Ti3In2 (R-3m)

The starting structure is a calculated one from the Alexandria database (agm005529997).

Method
Structure relaxed by PBEsol in our DFT code. Also run on that structure: r2SCAN (VASP) and TM (VASP). Relaxed separately: the machine-learned potential PET-OMat-S.

Computing times, on virtual CPUs of a shared AMD EPYC server
Method | k-points | One run
PBEsol (our DFT code) | 9×9×9 | 39 s on 1 CPU
r2SCAN (VASP) | 9×9×9 | not given
TM (VASP) | 9×9×9 | not given
PET-OMat-S | n/a | under 1 s on 1 CPU
PBEsol+DMFT (w2dynamics) | 10×10×10 | not given
One run is the wall time to compute the 5-atom cell from scratch, at fixed geometry with those k-points, plus any analysis of its bands, orbitals and charges, which differs between methods. DMFT's k-points and times are for primitive cells, which can have fewer atoms, and one run covers its bands and all the iterations of its loop.

TM is Tao and Mo's meta-GGA, which comes from an expansion of the density matrix. The density of states is a broadened average over interpolated bands, and can be 20% or more from the value at the Fermi level itself. Bulk Ti3In2 was computed with parallel spins. At its relaxed geometry under PBEsol, one antiparallel start ends within 15 meV per magnetic atom, so the true order is left open.

Properties
Property | Method and value
Formation energy (eV/atom) | PBEsol gives −0.142, PET-OMat-S gives −0.103
Spin moment per atom (μB) | PBEsol gives 0.25, r2SCAN gives 0.33, TM gives 0.27
Volume per atom (Å³) | PBEsol gives 18.28, PET-OMat-S gives 19.13
Bulk modulus (GPa) | PBEsol gives 109, PET-OMat-S gives 95
Density of states at E_F (states/eV per atom) | PBEsol gives 0.98, r2SCAN gives 0.69, TM gives 0.85
Shear modulus (GPa) | PBEsol gives 38, PET-OMat-S gives 35
Debye temperature from elasticity (K) | PBEsol gives 300, PET-OMat-S gives 289
Highest phonon at Γ (cm⁻¹) | PBEsol gives 235, PET-OMat-S gives 230

It has no band gap in PBEsol, and the states at the Fermi level are mainly Ti d. OFR2 in the program VASP has no result, as it failed a test of convergence. The hybrid HSE06 in our DFT code has no result, as its electronic state failed the program's own checks. Dynamical mean-field theory (PBEsol+DMFT in w2dynamics; U = 3.7 eV and J = 0.57 eV on Ti d) describes the paramagnet at 600 K. Such results depend on U and J. The paramagnet is a Fermi liquid. It has a mass enhancement of 1.4 and no large unscreened d moment.

Stability
At 0 K, PBEsol finds no imaginary vibration at the zone centre.

Structure
The crystal is trigonal, R-3m (No. 166, hexagonal axes), with a = 4.651 Å, c = 14.636 Å. Its sites are Ti 3a (0, 0, 0), 6c (0, 0, 0.1969); In 6c (0, 0, 0.4028).